Relaxed structures: Ag2AlGaTe4

One point defect at a time was put into Ag2AlGaTe4: Al vacancy; Ag vacancy (site 2 of 2); Al interstitial. The perfect cell has 32 atoms. Its lattice was held, and the atoms relaxed.

A neutral Al vacancy in Ag2AlGaTe4 (I-4), 32-atom cell, relaxed in PBE (GPAW):
{"group": "I-4", "cell": {"a": 9.043, "c": 24.557}, "sites": [["Ag", "4e", 0, 0, 0.2482], ["Ag", "4f", 0, 0.5, 0.5069], ["Ag", "8g", 0.2411, 0.2507, 0.8769], ["Al", "2b", 0, 0, 0.5], ["Al", "2c", 0, 0.5, 0.25], ["Al", "2d", 0, 0.5, 0.75], ["Ga", "8g", 0.2394, 0.7458, 0.8775], ["Te", "8g", 0.006, 0.2573, 0.688], ["Te", "8g", 0.0071, 0.7744, 0.9414], ["Te", "8g", 0.0095, 0.7571, 0.4383], ["Te", "8g", 0.0104, 0.2602, 0.1865]]}

A neutral Ag vacancy (site 2 of 2) in Ag2AlGaTe4 (I-4), 32-atom cell, relaxed in PBE (GPAW):
{"group": "I-4", "cell": {"a": 9.043, "c": 24.557}, "sites": [["Ag", "2a", 0, 0, 0], ["Ag", "2c", 0, 0.5, 0.25], ["Ag", "2d", 0, 0.5, 0.75], ["Ag", "8g", 0.2369, 0.7522, 0.3785], ["Al", "4e", 0, 0, 0.2493], ["Al", "4f", 0, 0.5, 0.0033], ["Ga", "8g", 0.2457, 0.2522, 0.3772], ["Te", "8g", 0.0053, 0.7581, 0.1864], ["Te", "8g", 0.0054, 0.2609, 0.9376], ["Te", "8g", 0.0091, 0.7596, 0.6874], ["Te", "8g", 0.0148, 0.2447, 0.4443]]}

A neutral Al interstitial in Ag2AlGaTe4 (I-4), 32-atom cell, relaxed in PBE (GPAW):
33
Lattice="6.3945 6.3945 0 -6.3945 6.3945 0 6.3945 0 12.2784" pbc="T T T"
Ag 0.084 0.124 0.021
Te 1.724 4.84 1.499
Te -1.656 8.025 1.49
Te 4.68 8.011 1.514
Te 1.737 11.246 1.507
Ag 0.096 3.128 2.969
Al -3.154 6.444 2.978
Al 3.204 6.411 3.026
Ag 0.055 9.613 3.013
Te -1.536 4.909 4.42
Te 1.735 1.545 4.541
Te 4.853 4.961 4.493
Te 1.554 7.824 4.553
Ag 3.304 3.28 6.041
Ga 6.464 6.461 6.041
Ag 3.179 9.52 5.955
Al -0.008 6.335 6.162
Te 5.008 1.744 7.637
Te 1.639 4.835 7.641
Te 7.946 4.822 7.641
Te 5 8.078 7.632
Ga 4.554 11.215 7.612
Al 6.497 3.246 9.233
Ag 3.308 6.487 9.171
Ag 9.598 6.596 9.222
Al 6.482 9.698 9.187
Te 4.875 4.74 10.686
Te 1.678 8.14 10.714
Te 7.983 8.187 10.752
Te 4.89 11.194 10.762
Ga 3.255 3.275 12.245
Ga 9.647 3.264 12.259
Ag 6.426 6.425 12.255
